Monoclinic Pb2SnZnTe4 from first principles

The starting structure is that of PbSnTe2 (R-3m), with half of the Sn replaced by Zn in one ordered arrangement.

VASP relaxed the cell in PBEsol, with PBE PAW potentials (Zn, Sn_d, Te, Pb_d), a 450 eV cutoff, Gaussian smearing of 0.1 eV. A copy was also relaxed with the machine-learned potential SevenNet-l3i5.

Computing times, on virtual CPUs of a shared AMD EPYC server
Method | k-points | One run
PBEsol (VASP) | 10×10×5 | 3.2 min on 8 CPUs
r2SCAN (VASP) | 10×10×5 | 12 min on 16 CPUs
SevenNet-l3i5 | n/a | under 1 s on 1 CPU
One run is the wall time to compute the 8-atom cell from scratch, at fixed geometry with those k-points, plus any analysis of its bands, orbitals and charges, which differs between methods.

A machine-learned potential finds that this structure, once disturbed, distorts and gains at least 31 meV per atom. The density of states is a broadened average over interpolated bands, and can be 20% or more from the value at the Fermi level itself.

Method | Formation energy (eV/atom) | Volume per atom (Å³) | Density of states at E_F (states/eV per atom)
PBEsol | −0.271 | 29.91 | 0.12
SevenNet-l3i5 | −0.300 | 31.94 | n/a

It has no band gap in PBEsol.

At 0 K, SevenNet-l3i5 finds it unstable, with imaginary vibration at the zone centre (down to 67i cm⁻¹).

The crystal is monoclinic (C2/m). Its primitive cell in fractional coordinates:
a, b, c = 7.677, 7.677, 7.553 Å; α, β, γ = 99.16°, 99.16°, 33.03°
Zn 0.5 0.5 0
Sn 0 0 0.5
Te 0.1081 0.1081 0.8901
Te 0.8919 0.8919 0.1099
Te 0.6184 0.6184 0.3524
Te 0.3816 0.3816 0.6476
Pb 0.7424 0.7424 0.7497
Pb 0.2576 0.2576 0.2503